MgZn3S2Te2 (Amm2)

This crystal was modelled from CdHg3S2Te2 (Amm2; itself made from HgTe by substitution) by replacing Cd by Mg, then replacing Hg by Zn.

Method
We optimised the atoms and lattice with plane-wave r2SCAN in our DFT code, keeping the symmetry. For comparison we relaxed it with the hybrid HSE06 (VASP) and PBEsol (our DFT code).

Computing times, on virtual CPUs of a shared AMD EPYC server
Method | k-points | One run
r2SCAN (our DFT code) | 6×4×4 | 52 s on 1 CPU
r2SCAN (GPAW) | 6×4×4 | not given
PBEsol (our DFT code) | 6×4×4 | 36 s on 1 CPU
SCAN+rVV10 (VASP) | 6×4×4 | not given
mBJ (VASP) | 6×4×4 | not given
HISS (our DFT code) | 4×2×2 | 65 s on 1 CPU
HSE06 (VASP) | 4×2×2 | not given
One run is the wall time to compute the 8-atom cell from scratch, at fixed geometry with those k-points, plus any analysis of its bands, orbitals and charges, which differs between methods. Semilocal runs correct the energies, forces and stresses of HISS (our DFT code) and HSE06 (VASP) for a coarse k-mesh, and a single run's time leaves them out.

Spin-orbit coupling is left out of the properties listed below, though the crystal holds Te. The formation energy's elemental references include the S8 molecule. The HSE06 k-mesh is coarse, which can put its gap about 0.1 eV off.

Structure
The crystal is orthorhombic (Amm2). Its primitive cell in POSCAR format:
MgZn3S2Te2
1.0
4.1097 0 0
0 4.1644 5.7859
0 -4.1644 5.7859
S Mg Te Zn
2 1 2 3
Direct
0 0.1349 0.6124
0 0.6124 0.1349
0 0.9755 0.9755
0.5 0.6303 0.6303
0.5 0.1286 0.1286
0 0.488 0.488
0.5 0.5101 0.0202
0.5 0.0202 0.5101

Mg has 2 S at 2.47 and 2 Te at 2.71 Å; Zn has 2 S at 2.39 to 2.41 and 2 Te at 2.58 to 2.64 Å.

Properties
Band gap (eV): r2SCAN gives 1.49, HSE06 gives 1.94, PBEsol gives 0.92
Formation energy (eV/atom): r2SCAN gives −0.851, HSE06 gives −0.836, PBEsol gives −0.673
Volume per atom (Å³): r2SCAN gives 24.76, HSE06 gives 25.03, PBEsol gives 24.26
Bulk modulus (GPa): PBEsol gives 55
Harmonic-mean electron mass (m_e): r2SCAN gives 0.181, HSE06 gives 0.184, PBEsol gives 0.137
Harmonic-mean hole mass (m_e): r2SCAN gives 0.36, HSE06 gives 0.36, PBEsol gives 0.32

In r2SCAN the gap is direct; the valence edge is mainly Te p.

Stability
At 0 K, r2SCAN finds no imaginary vibration at the zone centre.